Relaxed structures: Cu2ZnGeS2Te2

Biaxial strain was applied to Cu2ZnGeS2Te2 in the (001) plane. Positive strain is tensile. Indices refer to the conventional cell of the ordered crystal (C2). The atoms and the rest of the lattice relaxed, so that the only stress is the imposed one.

Cu2ZnGeS2Te2 (C2), relaxed in PBEsol (our DFT code):
{"group": "C2", "cell": {"a": 12.425, "b": 5.611, "c": 5.627, "beta": 116.05}, "sites": [["Cu", "4c", 0.2497, 0.0015, 0.306], ["Ge", "2b", 0, 0.9628, 0.5], ["S", "4c", 0.1264, 0.7479, 0.3772], ["Te", "4c", 0.138, 0.2432, 0.8825], ["Zn", "2a", 0, 0.5301, 0]]}

Cu2ZnGeS2Te2 (C2), relaxed in PBEsol+D3(BJ) (SIESTA):
{"group": "C2", "cell": {"a": 12.421, "b": 5.552, "c": 5.563, "beta": 115.9}, "sites": [["Cu", "4c", 0.2497, 0.0005, 0.3143], ["Ge", "2b", 0, 0.964, 0.5], ["S", "4c", 0.1253, 0.7461, 0.3738], ["Te", "4c", 0.1393, 0.2453, 0.8858], ["Zn", "2a", 0, 0.5303, 0]]}

Cu2ZnGeS2Te2 (C2), -1.2% biaxial strain in the (001) plane, relaxed in HSE06 (our DFT code):
{"group": "C2", "cell": {"a": 12.464, "b": 5.604, "c": 5.724, "beta": 115.47}, "sites": [["Cu", "4c", 0.2495, 0.0028, 0.3056], ["Ge", "2b", 0, 0.9671, 0.5], ["S", "4c", 0.1214, 0.7504, 0.3778], ["Te", "4c", 0.1359, 0.2376, 0.8769], ["Zn", "2a", 0, 0.5294, 0]]}

Cu2ZnGeS2Te2 (C2), -1.2% biaxial strain in the (001) plane, relaxed in PBEsol (our DFT code):
{"group": "C2", "cell": {"a": 12.276, "b": 5.543, "c": 5.685, "beta": 115.87}, "sites": [["Cu", "4c", 0.2494, 0.0034, 0.3053], ["Ge", "2b", 0, 0.9632, 0.5], ["S", "4c", 0.1265, 0.7462, 0.3771], ["Te", "4c", 0.1383, 0.2419, 0.8824], ["Zn", "2a", 0, 0.5318, 0]]}

Cu2ZnGeS2Te2 (C2), -1.2% biaxial strain in the (001) plane, relaxed in r2SCAN (our DFT code):
{"group": "C2", "cell": {"a": 12.403, "b": 5.581, "c": 5.702, "beta": 115.67}, "sites": [["Cu", "4c", 0.2496, 0.002, 0.305], ["Ge", "2b", 0, 0.9648, 0.5], ["S", "4c", 0.1245, 0.7482, 0.3783], ["Te", "4c", 0.1366, 0.2405, 0.8804], ["Zn", "2a", 0, 0.5318, 0]]}

Cu2ZnGeS2Te2 (C2), -1.2% biaxial strain in the (001) plane, relaxed in PBEsol+D3(BJ) (SIESTA):
{"group": "C2", "cell": {"a": 12.27, "b": 5.489, "c": 5.63, "beta": 115.71}, "sites": [["Cu", "4c", 0.2487, 0.0029, 0.3123], ["Ge", "2b", 0, 0.964, 0.5], ["S", "4c", 0.1255, 0.7436, 0.3743], ["Te", "4c", 0.1395, 0.2441, 0.8851], ["Zn", "2a", 0, 0.5328, 0]]}

Cu2ZnGeS2Te2 (C2), +1.2% biaxial strain in the (001) plane, relaxed in HSE06 (our DFT code):
{"group": "C2", "cell": {"a": 12.768, "b": 5.74, "c": 5.608, "beta": 115.76}, "sites": [["Cu", "4c", 0.2498, 0.9986, 0.3058], ["Ge", "2b", 0, 0.9671, 0.5], ["S", "4c", 0.1203, 0.7537, 0.3783], ["Te", "4c", 0.1352, 0.2396, 0.8778], ["Zn", "2a", 0, 0.5271, 0]]}

Cu2ZnGeS2Te2 (C2), +1.2% biaxial strain in the (001) plane, relaxed in PBEsol (our DFT code):
{"group": "C2", "cell": {"a": 12.575, "b": 5.678, "c": 5.568, "beta": 116.2}, "sites": [["Cu", "4c", 0.2498, 0.9997, 0.3065], ["Ge", "2b", 0, 0.9625, 0.5], ["S", "4c", 0.1263, 0.7495, 0.3773], ["Te", "4c", 0.1377, 0.2443, 0.8827], ["Zn", "2a", 0, 0.5287, 0]]}

Cu2ZnGeS2Te2 (C2), +1.2% biaxial strain in the (001) plane, relaxed in r2SCAN (our DFT code):
{"group": "C2", "cell": {"a": 12.706, "b": 5.717, "c": 5.588, "beta": 115.99}, "sites": [["Cu", "4c", 0.2499, 0.9989, 0.3058], ["Ge", "2b", 0, 0.964, 0.5], ["S", "4c", 0.1239, 0.7513, 0.3779], ["Te", "4c", 0.1361, 0.2427, 0.8805], ["Zn", "2a", 0, 0.5282, 0]]}

Cu2ZnGeS2Te2 (C2), +1.2% biaxial strain in the (001) plane, relaxed in PBEsol+D3(BJ) (SIESTA):
{"group": "C2", "cell": {"a": 12.545, "b": 5.622, "c": 5.493, "beta": 115.83}, "sites": [["Cu", "4c", 0.2498, 0.502, 0.8155], ["Ge", "2b", 0, 0.0358, 0.5], ["S", "4c", 0.1252, 0.2519, 0.8766], ["Te", "4c", 0.1391, 0.7535, 0.3917], ["Zn", "2a", 0, 0.4715, 0]]}

Cu2ZnGeS2Te2 (C2), +2.4% biaxial strain in the (001) plane, relaxed in HSE06 (our DFT code):
{"group": "C2", "cell": {"a": 12.846, "b": 5.808, "c": 5.55, "beta": 115.17}, "sites": [["Cu", "4c", 0.2498, 0.0034, 0.1943], ["Ge", "2b", 0, 0.0328, 0.5], ["S", "4c", 0.1197, 0.2448, 0.8607], ["Te", "4c", 0.1347, 0.7595, 0.3912], ["Zn", "2a", 0, 0.4737, 0]]}

Cu2ZnGeS2Te2 (C2), +2.4% biaxial strain in the (001) plane, relaxed in PBEsol (our DFT code):
{"group": "C2", "cell": {"a": 12.609, "b": 5.745, "c": 5.507, "beta": 115.23}, "sites": [["Cu", "4c", 0.2499, 0.0023, 0.193], ["Ge", "2b", 0, 0.0376, 0.5], ["S", "4c", 0.1262, 0.2491, 0.8749], ["Te", "4c", 0.1373, 0.7546, 0.3916], ["Zn", "2a", 0, 0.4723, 0]]}

Cu2ZnGeS2Te2 (C2), +2.4% biaxial strain in the (001) plane, relaxed in r2SCAN (our DFT code):
{"group": "C2", "cell": {"a": 12.748, "b": 5.785, "c": 5.53, "beta": 115.08}, "sites": [["Cu", "4c", 0.25, 0.0028, 0.1941], ["Ge", "2b", 0, 0.036, 0.5], ["S", "4c", 0.1235, 0.2474, 0.8691], ["Te", "4c", 0.1358, 0.7564, 0.3909], ["Zn", "2a", 0, 0.4729, 0]]}

Cu2ZnGeS2Te2 (C2), +2.4% biaxial strain in the (001) plane, relaxed in PBEsol+D3(BJ) (SIESTA):
{"group": "C2", "cell": {"a": 12.553, "b": 5.689, "c": 5.423, "beta": 114.62}, "sites": [["Cu", "4c", 0.249, 0.5051, 0.8157], ["Ge", "2b", 0, 0.0353, 0.5], ["S", "4c", 0.1251, 0.25, 0.8761], ["Te", "4c", 0.1388, 0.7522, 0.3896], ["Zn", "2a", 0, 0.4722, 0]]}

Cu2ZnGeS2Te2 (C2), +2.4% biaxial strain in the (001) plane, other dimensions held, relaxed in HSE06 (our DFT code):
{"group": "C2", "cell": {"a": 12.914, "b": 5.808, "c": 5.692, "beta": 116.13}, "sites": [["Cu", "4c", 0.2495, 0.0023, 0.196], ["Ge", "2b", 0, 0.0331, 0.5], ["S", "4c", 0.1198, 0.2453, 0.8602], ["Te", "4c", 0.1346, 0.7607, 0.3925], ["Zn", "2a", 0, 0.4724, 0]]}

Cu2ZnGeS2Te2 (C2), +2.4% biaxial strain in the (001) plane, other dimensions held, relaxed in PBEsol (our DFT code):
{"group": "C2", "cell": {"a": 12.686, "b": 5.745, "c": 5.653, "beta": 116.25}, "sites": [["Cu", "4c", 0.2496, 0.0012, 0.1945], ["Ge", "2b", 0, 0.0376, 0.5], ["S", "4c", 0.1266, 0.2499, 0.8747], ["Te", "4c", 0.1375, 0.7557, 0.3928], ["Zn", "2a", 0, 0.4708, 0]]}

Cu2ZnGeS2Te2 (C2), +2.4% biaxial strain in the (001) plane, other dimensions held, relaxed in r2SCAN (our DFT code):
{"group": "C2", "cell": {"a": 12.819, "b": 5.785, "c": 5.672, "beta": 116.06}, "sites": [["Cu", "4c", 0.2497, 0.0017, 0.1956], ["Ge", "2b", 0, 0.0362, 0.5], ["S", "4c", 0.1239, 0.248, 0.869], ["Te", "4c", 0.1358, 0.7574, 0.3918], ["Zn", "2a", 0, 0.4714, 0]]}

Cu2ZnGeS2Te2 (C2), +2.4% biaxial strain in the (001) plane, other dimensions held, relaxed in PBEsol+D3(BJ) (SIESTA):
{"group": "C2", "cell": {"a": 12.649, "b": 5.689, "c": 5.589, "beta": 115.83}, "sites": [["Cu", "4c", 0.2498, 0.5033, 0.8136], ["Ge", "2b", 0, 0.0362, 0.5], ["S", "4c", 0.1259, 0.2515, 0.8767], ["Te", "4c", 0.1386, 0.7532, 0.391], ["Zn", "2a", 0, 0.4699, 0]]}
